Relaxed structures: MnFe2PdNi2

In MnFe2PdNi2, every Ni atom was replaced by Co or Pt. Each began in the structure of MnFe2PdNi2, and the atoms and the lattice relaxed within its symmetry.

MnFe2PdNi2 (P4mm), spin-polarized, relaxed in r2SCAN:
{"group": "P4mm", "cell": {"a": 2.663, "c": 10.509}, "sites": [["Fe", "1a", 0, 0, 0.6842], ["Fe", "1a", 0, 0, 0.9989], ["Mn", "1a", 0, 0, 0.3161], ["Ni", "1b", 0.5, 0.5, 0.154], ["Ni", "1b", 0.5, 0.5, 0.8425], ["Pd", "1b", 0.5, 0.5, 0.5043]]}

MnFe2PdNi2 (P4mm), spin-polarized, relaxed in HSEsol (doubtful: it relaxed to a cell whose proportions differ from the given one's by over 8%):
{"group": "P4mm", "cell": {"a": 2.751, "c": 10.039}, "sites": [["Fe", "1a", 0, 0, 0.6837], ["Fe", "1a", 0, 0, 0.9993], ["Mn", "1a", 0, 0, 0.3158], ["Ni", "1b", 0.5, 0.5, 0.1477], ["Ni", "1b", 0.5, 0.5, 0.8512], ["Pd", "1b", 0.5, 0.5, 0.5022]]}

MnFe2PdNi2 (P4mm), spin-polarized, relaxed in HSE06 (doubtful: it relaxed to a cell whose proportions differ from the given one's by over 8%):
{"group": "P4mm", "cell": {"a": 2.854, "c": 9.836}, "sites": [["Fe", "1a", 0, 0, 0.6847], ["Fe", "1a", 0, 0, 0.9991], ["Mn", "1a", 0, 0, 0.3153], ["Ni", "1b", 0.5, 0.5, 0.1415], ["Ni", "1b", 0.5, 0.5, 0.8587], ["Pd", "1b", 0.5, 0.5, 0.5007]]}

MnFe2PdCo2 (P4mm), spin-polarized, relaxed in HSEsol:
{"group": "P4mm", "cell": {"a": 2.911, "c": 8.94}, "sites": [["Co", "1b", 0.5, 0.5, 0.1472], ["Co", "1b", 0.5, 0.5, 0.8362], ["Fe", "1a", 0, 0, 0.0013], ["Fe", "1a", 0, 0, 0.6879], ["Mn", "1a", 0, 0, 0.3167], ["Pd", "1b", 0.5, 0.5, 0.5107]]}

MnFe2PdCo2 (P4mm), spin-polarized, relaxed in HSE06:
{"group": "P4mm", "cell": {"a": 2.945, "c": 9.06}, "sites": [["Co", "1b", 0.5, 0.5, 0.1467], ["Co", "1b", 0.5, 0.5, 0.8362], ["Fe", "1a", 0, 0, 0.0013], ["Fe", "1a", 0, 0, 0.6879], ["Mn", "1a", 0, 0, 0.3169], ["Pd", "1b", 0.5, 0.5, 0.511]]}

MnFe2PdPt2 (P4mm), spin-polarized, not the ground state, relaxed in PBEsol:
{"group": "P4mm", "cell": {"a": 2.731, "c": 10.996}, "sites": [["Fe", "1a", 0, 0, 0.6676], ["Fe", "1a", 0, 0, 0.9988], ["Mn", "1a", 0, 0, 0.3339], ["Pd", "1b", 0.5, 0.5, 0.5035], ["Pt", "1b", 0.5, 0.5, 0.164], ["Pt", "1b", 0.5, 0.5, 0.8323]]}

MnFe2PdPt2 (P4mm), spin-polarized, not the ground state, relaxed in HSEsol:
{"group": "P4mm", "cell": {"a": 2.798, "c": 10.837}, "sites": [["Fe", "1a", 0, 0, 0.6681], ["Fe", "1a", 0, 0, 0.9991], ["Mn", "1a", 0, 0, 0.3328], ["Pd", "1b", 0.5, 0.5, 0.5028], ["Pt", "1b", 0.5, 0.5, 0.1628], ["Pt", "1b", 0.5, 0.5, 0.8344]]}

MnFe2PdPt2 (P4mm), held on the lattice of MnFe2PdNi2, spin-polarized, relaxed in r2SCAN:
{"group": "P4mm", "cell": {"a": 2.664, "c": 10.509}, "sites": [["Fe", "1a", 0, 0, 0.6661], ["Fe", "1a", 0, 0, 0.9988], ["Mn", "1a", 0, 0, 0.3353], ["Pd", "1b", 0.5, 0.5, 0.5032], ["Pt", "1b", 0.5, 0.5, 0.1649], ["Pt", "1b", 0.5, 0.5, 0.8318]]}

MnFe2PdPt2 (P4mm), held on the lattice of MnFe2PdNi2, spin-polarized, relaxed in PBEsol:
{"group": "P4mm", "cell": {"a": 2.607, "c": 10.525}, "sites": [["Fe", "1a", 0, 0, 0.6647], ["Fe", "1a", 0, 0, 0], ["Mn", "1a", 0, 0, 0.3347], ["Pd", "1b", 0.5, 0.5, 0.4997], ["Pt", "1b", 0.5, 0.5, 0.1688], ["Pt", "1b", 0.5, 0.5, 0.8322]]}

MnFe2PdPt2 (P4mm), held on the lattice of MnFe2PdNi2, spin-polarized, relaxed in HSEsol:
{"group": "P4mm", "cell": {"a": 2.748, "c": 10.056}, "sites": [["Fe", "1a", 0, 0, 0.6654], ["Fe", "1a", 0, 0, 0.9994], ["Mn", "1a", 0, 0, 0.3354], ["Pd", "1b", 0.5, 0.5, 0.5019], ["Pt", "1b", 0.5, 0.5, 0.165], ["Pt", "1b", 0.5, 0.5, 0.8329]]}

MnFe2PdPt2 (P4mm), held on the lattice of MnFe2PdNi2, spin-polarized, relaxed in HSE06 (doubtful: it relaxed to a cell whose proportions differ from the given one's by over 8%):
{"group": "P4mm", "cell": {"a": 2.852, "c": 9.85}, "sites": [["Fe", "1a", 0, 0, 0.6654], ["Fe", "1a", 0, 0, 0.9991], ["Mn", "1a", 0, 0, 0.3356], ["Pd", "1b", 0.5, 0.5, 0.5019], ["Pt", "1b", 0.5, 0.5, 0.1656], ["Pt", "1b", 0.5, 0.5, 0.8325]]}
